Relaxed structures: K2HTiF7

In K2HTiF7, one Ti atom in 4 was replaced by V or Bi. All runs used one cell of 44 atoms, in which the atoms and the lattice relaxed.

K2HTiF7 (P21/m), relaxed in r2SCAN+D3(BJ) (doubtful: it relaxed to a cell whose proportions differ from the given one's by over 8%):
{"group": "P2_1/m", "cell": {"a": 6.304, "b": 5.815, "c": 8.577, "beta": 100.23}, "sites": [["F", "2e", 0.1863, 0.75, 0.0512], ["F", "2e", 0.2072, 0.25, 0.4967], ["F", "2e", 0.4206, 0.25, 0.9371], ["F", "4f", 0.106, 0.0243, 0.7342], ["F", "4f", 0.4916, 0.5239, 0.3139], ["H", "2e", 0.3364, 0.75, 0.0427], ["K", "2e", 0.1778, 0.25, 0.1639], ["K", "2e", 0.2293, 0.75, 0.4853], ["Ti", "2e", 0.3081, 0.25, 0.7161]]}

V substituting for Ti in K2HTiF7 (P21/m), 1 in 4, spin-polarized, relaxed in HSE06:
44
Lattice="6.1264 5.9923 0.0419 6.1264 -5.9923 0.0419 -4.6119 0 -9.22" pbc="T T T"
F 2.676 -4.448 -8.872
F 2.676 1.452 -8.872
H -2.501 1.526 -8.802
H 3.625 1.47 -8.76
F -1.03 1.508 -8.441
F 5.096 1.488 -8.399
K 2.351 -1.498 -7.689
K 2.371 4.494 -7.681
F 0.539 -3.185 -6.63
F 0.539 0.189 -6.63
F 6.67 0.184 -6.585
Ti -0.758 1.503 -6.561
F 0.543 2.812 -6.627
Ti 5.369 1.493 -6.519
F -2.078 0.19 -6.377
F 4.05 -3.174 -6.331
F 4.05 0.178 -6.331
F 4.048 2.806 -6.335
F -0.585 1.499 -4.701
F 5.542 1.497 -4.659
K -0.728 -1.498 -4.573
K 2.253 1.486 -4.614
K 8.38 1.511 -4.572
F 2.06 -1.498 -4.452
K 5.378 -1.498 -4.521
F 8.232 -1.498 -4.437
F 3.562 -2.799 -2.793
F 3.562 -0.197 -2.793
F 9.724 -0.183 -2.763
F 3.597 3.179 -2.804
V 2.275 -1.498 -2.611
Ti 8.403 -1.498 -2.582
F 7.102 -2.81 -2.514
F 1.03 -0.183 -2.514
F 7.102 -0.186 -2.514
F 7.156 3.179 -2.472
K 5.28 -4.486 -1.461
K 5.28 1.49 -1.461
F 2.542 -1.498 -0.74
F 8.673 -1.498 -0.701
H 3.99 -1.498 -0.407
F 4.944 -1.498 -0.282
H 10.143 -1.498 -0.34
F 4.966 4.494 -0.269

V substituting for Ti in K2HTiF7 (P21/m), 1 in 4, spin-polarized, relaxed in PBEsol:
44
Lattice="6.0957 5.8886 0.0244 6.0957 -5.8886 0.0244 -4.5652 0 -9.0853" pbc="T T T"
F 2.653 -4.387 -8.712
F 2.653 1.443 -8.712
H -2.461 1.489 -8.644
H 3.635 1.455 -8.62
F -1.047 1.477 -8.348
F 5.049 1.467 -8.324
K 2.354 -1.472 -7.628
K 2.372 4.416 -7.62
F 0.549 -3.105 -6.545
F 0.549 0.16 -6.545
F 6.646 0.156 -6.52
Ti -0.751 1.475 -6.455
F 0.55 2.789 -6.544
Ti 5.345 1.469 -6.43
F -2.073 0.16 -6.263
F 4.023 -3.097 -6.238
F 4.023 0.152 -6.238
F 4.022 2.784 -6.238
F -0.558 1.475 -4.595
K 2.244 1.458 -4.579
F 5.538 1.469 -4.57
K 8.34 1.486 -4.555
K -0.699 -1.472 -4.487
K 5.369 -1.472 -4.458
F 2.053 -1.472 -4.441
F 8.184 -1.472 -4.443
F 3.576 -2.776 -2.787
F 3.576 -0.168 -2.787
F 9.703 -0.156 -2.777
F 3.608 3.1 -2.801
V 2.287 -1.472 -2.598
Ti 8.379 -1.472 -2.589
F 7.078 -2.787 -2.496
F 1.038 -0.153 -2.485
F 7.078 -0.157 -2.496
F 7.134 3.098 -2.46
K 5.262 -4.41 -1.42
K 5.262 1.466 -1.42
F 2.573 -1.472 -0.714
F 8.675 -1.472 -0.694
H 3.967 -1.472 -0.446
H 10.088 -1.472 -0.401
F 4.955 -1.472 -0.344
F 4.974 4.416 -0.333

V substituting for Ti in K2HTiF7 (P21/m), 1 in 4, spin-polarized, relaxed in r2SCAN:
44
Lattice="6.2309 5.8887 0.0404 6.2309 -5.8887 0.0404 -4.6918 0 -8.704" pbc="T T T"
F 2.66 -4.38 -8.287
F 2.66 1.435 -8.287
H 3.621 1.448 -8.285
H -2.61 1.497 -8.325
F -1.111 1.483 -8.071
F 5.12 1.461 -8.03
K 2.384 -1.472 -7.231
K 2.404 4.417 -7.231
F 0.504 -3.106 -6.296
F 0.504 0.162 -6.296
F 6.738 0.154 -6.252
F 0.507 2.79 -6.292
Ti -0.8 1.477 -6.193
Ti 5.431 1.467 -6.153
F -2.118 0.161 -5.984
F 4.114 -3.095 -5.939
F 4.114 0.15 -5.939
F 4.113 2.783 -5.943
K 2.243 1.462 -4.408
K 8.474 1.482 -4.367
K -0.692 -1.472 -4.259
F 2.077 -1.472 -4.312
F 8.344 -1.472 -4.293
F -0.571 1.474 -4.329
F 5.66 1.47 -4.289
K 5.516 -1.472 -4.211
F 3.624 -2.779 -2.67
F 3.624 -0.166 -2.67
F 3.66 3.099 -2.682
F 9.891 -0.155 -2.641
V 2.342 -1.472 -2.467
Ti 8.573 -1.472 -2.435
F 7.266 -2.787 -2.332
F 1.086 -0.156 -2.339
F 7.266 -0.157 -2.332
F 7.317 3.1 -2.299
K 5.376 -4.411 -1.4
K 5.376 1.466 -1.4
F 2.653 -1.472 -0.597
F 8.885 -1.472 -0.556
H 4.123 -1.472 -0.375
F 5.09 -1.472 -0.356
H 10.383 -1.472 -0.309
F 5.113 4.417 -0.346

V substituting for Ti in K2HTiF7 (P21/m), 1 in 4, spin-polarized, relaxed in r2SCAN+D3(BJ) (doubtful: it relaxed to a cell whose proportions differ from the given one's by over 8%):
44
Lattice="6.3007 5.8002 0.0326 6.3007 -5.8002 0.0326 -4.7345 0 -8.4419" pbc="T T T"
H -2.691 1.46 -8.072
F 2.65 -4.335 -7.96
F 2.65 1.435 -7.96
H 3.61 1.44 -8.039
F 5.109 1.443 -7.866
F -1.191 1.457 -7.899
K 2.42 -1.45 -7.036
K 2.439 4.35 -7.04
F 0.478 -3.042 -6.183
F 0.478 0.142 -6.183
F 0.478 2.766 -6.182
F 6.779 0.134 -6.15
Ti 5.477 1.446 -6.001
Ti -0.823 1.454 -6.034
F -2.13 0.139 -5.783
F 4.171 2.761 -5.75
F 4.17 -3.032 -5.748
F 4.17 0.132 -5.748
K 2.245 1.441 -4.328
K 8.546 1.459 -4.295
F 2.063 -1.45 -4.208
F 8.391 -1.45 -4.197
F -0.525 1.453 -4.178
K -0.669 -1.45 -4.084
F 5.776 1.447 -4.146
K 5.61 -1.45 -4.043
F 3.664 -2.756 -2.616
F 3.664 -0.144 -2.616
F 10.001 -0.135 -2.596
F 3.701 3.035 -2.629
V 2.392 -1.45 -2.372
Ti 8.692 -1.45 -2.348
F 7.391 -2.763 -2.194
F 1.142 -0.135 -2.2
F 7.391 -0.137 -2.194
F 7.442 3.036 -2.167
K 5.439 -4.345 -1.347
K 5.439 1.445 -1.347
F 2.762 -1.45 -0.516
F 9.062 -1.45 -0.481
H 4.231 -1.45 -0.373
F 5.199 -1.45 -0.437
F 5.219 4.35 -0.425
H 10.56 -1.45 -0.317

Bi substituting for Ti in K2HTiF7 (P21/m), 1 in 4, spin-polarized, relaxed in HSE06:
44
Lattice="6.1915 6.1359 0.0445 6.1915 -6.1359 0.0445 -4.6649 0 -9.261" pbc="T T T"
F -3.431 1.084 -9.054
F 2.76 1.984 -9.009
H -2.503 1.239 -8.872
H 3.688 1.829 -8.827
F -1.068 1.465 -8.48
F 5.124 1.603 -8.436
K 2.351 4.602 -7.595
K 2.387 -1.534 -7.549
F 6.683 0.199 -6.683
F 0.491 2.869 -6.727
F 0.528 -3.306 -6.645
F 0.528 0.238 -6.645
Ti -0.789 1.54 -6.596
Ti 5.402 1.528 -6.551
F 4.058 -3.301 -6.417
F -2.091 0.208 -6.356
F 4.058 0.233 -6.417
F 4.101 2.86 -6.312
F -0.597 1.625 -4.756
F 5.595 1.443 -4.711
F 2.202 -1.534 -4.609
K 5.436 -1.534 -4.598
K 8.442 1.479 -4.598
K 2.25 1.589 -4.642
K 5.386 4.602 -4.58
F 8.235 -1.534 -4.432
F 3.733 -3.007 -2.836
F 9.784 -0.22 -2.795
F 0.788 -0.05 -2.759
F 3.733 -0.061 -2.836
F 3.592 3.288 -2.84
F 6.98 3.118 -2.714
Ti 8.467 -1.534 -2.565
F 7.178 -2.852 -2.46
Bi 2.265 -1.534 -2.513
F 7.178 -0.216 -2.46
K 5.329 -4.606 -1.429
K 5.329 1.538 -1.429
F 8.797 -1.534 -0.696
F 2.732 -1.534 -0.364
H 10.282 -1.534 -0.359
F 5.041 4.602 -0.29
H 4.201 -1.534 -0.164
F 5.162 -1.534 -0.18

Bi substituting for Ti in K2HTiF7 (P21/m), 1 in 4, spin-polarized, relaxed in PBEsol:
44
Lattice="6.151 6.0429 0.0277 6.151 -6.0429 0.0277 -4.6113 0 -9.1433" pbc="T T T"
F -3.406 1.015 -8.918
F 2.745 2.007 -8.89
H -2.451 1.196 -8.74
H 3.7 1.825 -8.713
F -1.08 1.445 -8.4
F 5.071 1.576 -8.373
K 2.387 -1.511 -7.495
K 2.338 4.532 -7.546
F 0.54 -3.234 -6.579
F 0.54 0.212 -6.579
F 6.643 0.172 -6.614
F 0.492 2.849 -6.642
Ti -0.784 1.512 -6.501
Ti 5.367 1.509 -6.473
F 4.017 -3.236 -6.33
F -2.086 0.177 -6.267
F 4.017 0.215 -6.33
F 4.065 2.845 -6.239
F -0.579 1.586 -4.66
F 2.191 -1.511 -4.599
F 5.572 1.436 -4.633
K 8.391 1.458 -4.579
K 2.24 1.563 -4.606
K 5.415 -1.511 -4.548
K 5.373 4.532 -4.529
F 8.185 -1.511 -4.444
F 3.749 -2.993 -2.831
F 9.75 -0.195 -2.808
F 3.749 -0.028 -2.831
F 3.599 3.217 -2.836
F 0.785 -0.02 -2.738
F 6.936 3.041 -2.711
Ti 8.429 -1.511 -2.578
F 7.139 -2.832 -2.457
Bi 2.272 -1.511 -2.488
F 7.139 -0.189 -2.457
K 5.305 -4.549 -1.384
K 5.305 1.527 -1.384
F 8.777 -1.511 -0.694
H 10.2 -1.511 -0.416
F 2.769 -1.511 -0.32
F 5.03 4.532 -0.341
H 4.183 -1.511 -0.195
F 5.173 -1.511 -0.239

Bi substituting for Ti in K2HTiF7 (P21/m), 1 in 4, spin-polarized, relaxed in r2SCAN:
44
Lattice="6.2302 6.0307 0.0503 6.2302 -6.0307 0.0503 -4.7056 0 -8.8743" pbc="T T T"
F -3.489 1.011 -8.658
F 2.742 2.005 -8.608
H -2.551 1.186 -8.519
H 3.679 1.829 -8.469
F -1.114 1.45 -8.197
F 5.117 1.565 -8.147
K 2.401 -1.508 -7.256
K 2.347 4.523 -7.229
F 0.502 -3.221 -6.384
F 0.502 0.206 -6.384
F 6.695 0.172 -6.385
F 0.464 2.843 -6.436
Ti -0.824 1.511 -6.308
Ti 5.406 1.504 -6.257
F 4.061 -3.221 -6.115
F -2.129 0.179 -6.08
F 4.061 0.206 -6.115
F 4.101 2.836 -6.03
F 2.199 -1.508 -4.459
K 2.226 1.549 -4.471
F -0.623 1.581 -4.462
K -0.779 -1.508 -4.417
F 5.607 1.434 -4.412
K 8.457 1.466 -4.421
K 5.483 -1.508 -4.344
F 8.304 -1.508 -4.325
F 3.738 -2.975 -2.714
F 9.861 -0.19 -2.676
F 3.738 -0.041 -2.714
F 3.631 3.205 -2.726
F 0.789 -0.02 -2.649
F 7.019 3.036 -2.599
Ti 8.543 -1.508 -2.452
F 7.241 -2.828 -2.351
Bi 2.266 -1.508 -2.354
F 7.241 -0.187 -2.351
K 5.359 -4.52 -1.37
K 5.359 1.504 -1.37
F 8.873 -1.508 -0.578
F 5.254 -1.508 -0.277
H 10.386 -1.508 -0.319
F 5.115 4.523 -0.322
F 2.827 -1.508 -0.206
H 4.293 -1.508 -0.153

Bi substituting for Ti in K2HTiF7 (P21/m), 1 in 4, spin-polarized, relaxed in r2SCAN+D3(BJ) (doubtful: it relaxed to a cell whose proportions differ from the given one's by over 8%):
44
Lattice="6.3048 5.9103 0.0349 6.3048 -5.9103 0.0349 -4.7403 0 -8.6499" pbc="T T T"
H -2.649 1.308 -8.264
F 2.698 -4.713 -8.245
H 3.656 1.648 -8.229
F 2.698 1.758 -8.245
F -1.181 1.46 -8.06
F 5.124 1.495 -8.025
K 2.454 -1.478 -7.152
K 2.386 4.433 -7.072
F 0.488 -3.132 -6.341
F 6.762 0.145 -6.293
F 0.488 0.177 -6.341
F 0.458 2.81 -6.327
Ti -0.829 1.477 -6.182
Ti 5.476 1.478 -6.147
F 4.143 -3.131 -5.942
F -2.13 0.152 -5.927
F 4.143 0.176 -5.942
F 4.175 2.803 -5.892
F 2.127 -1.478 -4.406
K 8.551 1.437 -4.399
K 2.246 1.518 -4.434
K -0.736 -1.478 -4.26
F 8.398 -1.478 -4.262
F 5.755 1.447 -4.309
F -0.55 1.508 -4.344
K 5.626 -1.478 -4.234
F 3.823 -2.94 -2.742
F 3.823 -0.015 -2.742
F 3.689 3.118 -2.681
F 9.994 -0.163 -2.646
F 0.879 0.008 -2.481
Ti 8.683 -1.478 -2.394
F 7.184 2.947 -2.446
F 7.379 -2.792 -2.262
Bi 2.364 -1.478 -2.311
F 7.379 -0.164 -2.262
K 5.427 -4.42 -1.331
K 5.427 1.465 -1.331
F 9.047 -1.478 -0.528
F 5.278 -1.478 -0.356
F 5.217 4.433 -0.37
H 10.56 -1.478 -0.319
F 2.859 -1.478 -0.15
H 4.335 -1.478 -0.137
